Relaxed structures: CePdSb2

One point defect at a time was put into CePdSb2: Pd-on-Sb antisite (8-fold site); Sb vacancy (4-fold site). The perfect cell has 32 atoms. Its lattice was held, and the atoms relaxed.

CePdSb2 (P4/nmm), relaxed in r2SCAN:
{"group": "P4/nmm", "origin": 2, "cell": {"a": 4.415, "c": 9.892}, "sites": [["Ce", "2c", 0.25, 0.25, 0.247], ["Pd", "2a", 0.25, 0.75, 0], ["Sb", "2b", 0.25, 0.75, 0.5], ["Sb", "2c", 0.25, 0.25, 0.8387]]}

CePdSb2 (P4/nmm), relaxed in PBEsol:
{"group": "P4/nmm", "origin": 2, "cell": {"a": 4.37, "c": 9.658}, "sites": [["Ce", "2c", 0.25, 0.25, 0.2456], ["Pd", "2a", 0.25, 0.75, 0], ["Sb", "2b", 0.25, 0.75, 0.5], ["Sb", "2c", 0.25, 0.25, 0.8323]]}

A neutral Pd-on-Sb antisite (8-fold site) in CePdSb2 (P4/nmm), 32-atom cell, relaxed in r2SCAN:
{"group": "I-4m2", "cell": {"a": 8.83, "c": 19.783}, "sites": [["Ce", "8i", 0, 0.2494, 0.6251], ["Ce", "8i", 0, 0.2513, 0.1277], ["Pd", "2a", 0, 0, 0], ["Pd", "2c", 0, 0.5, 0.25], ["Pd", "2d", 0, 0.5, 0.75], ["Pd", "4e", 0, 0, 0.2504], ["Pd", "8h", 0.2494, 0.2506, 0.75], ["Sb", "2b", 0, 0, 0.5], ["Sb", "4f", 0, 0.5, 0.5], ["Sb", "8g", 0.2313, 0.2313, 0], ["Sb", "8i", 0, 0.2494, 0.3312], ["Sb", "8i", 0, 0.2496, 0.8314]]}

A neutral Pd-on-Sb antisite (8-fold site) in CePdSb2 (P4/nmm), 32-atom cell, relaxed in PBEsol:
{"group": "I-4m2", "cell": {"a": 8.74, "c": 19.315}, "sites": [["Ce", "8i", 0, 0.2491, 0.6258], ["Ce", "8i", 0, 0.2503, 0.128], ["Pd", "2a", 0, 0, 0], ["Pd", "2c", 0, 0.5, 0.25], ["Pd", "2d", 0, 0.5, 0.75], ["Pd", "4e", 0, 0, 0.2505], ["Pd", "8h", 0.2493, 0.2507, 0.75], ["Sb", "2b", 0, 0, 0.5], ["Sb", "4f", 0, 0.5, 0.0001], ["Sb", "8g", 0.2319, 0.2319, 0], ["Sb", "8i", 0, 0.2498, 0.3344], ["Sb", "8i", 0, 0.25, 0.8346]]}

A neutral Sb vacancy (4-fold site) in CePdSb2 (P4/nmm), 32-atom cell, relaxed in r2SCAN:
{"group": "I4mm", "cell": {"a": 8.83, "c": 19.783}, "sites": [["Ce", "2a", 0, 0, 0.1237], ["Ce", "2a", 0, 0, 0.6225], ["Ce", "4b", 0, 0.5, 0.1225], ["Ce", "8c", 0.2478, 0.2478, 0.3813], ["Pd", "8d", 0, 0.2237, 0.4893], ["Pd", "8d", 0, 0.2446, 0.0018], ["Sb", "2a", 0, 0, 0.9179], ["Sb", "4b", 0, 0.5, 0.426], ["Sb", "8c", 0.2463, 0.2463, 0.5792], ["Sb", "8d", 0, 0.2491, 0.252], ["Sb", "8d", 0, 0.2514, 0.7521]]}

A neutral Sb vacancy (4-fold site) in CePdSb2 (P4/nmm), 32-atom cell, relaxed in PBEsol:
{"group": "I4mm", "cell": {"a": 8.74, "c": 19.315}, "sites": [["Ce", "2a", 0, 0, 0.1229], ["Ce", "2a", 0, 0, 0.6227], ["Ce", "4b", 0, 0.5, 0.1213], ["Ce", "8c", 0.2465, 0.2465, 0.3816], ["Pd", "8d", 0, 0.2252, 0.4912], ["Pd", "8d", 0, 0.2429, 0.0009], ["Sb", "2a", 0, 0, 0.9129], ["Sb", "4b", 0, 0.5, 0.4231], ["Sb", "8c", 0.2472, 0.2472, 0.5822], ["Sb", "8d", 0, 0.2494, 0.2512], ["Sb", "8d", 0, 0.2518, 0.752]]}
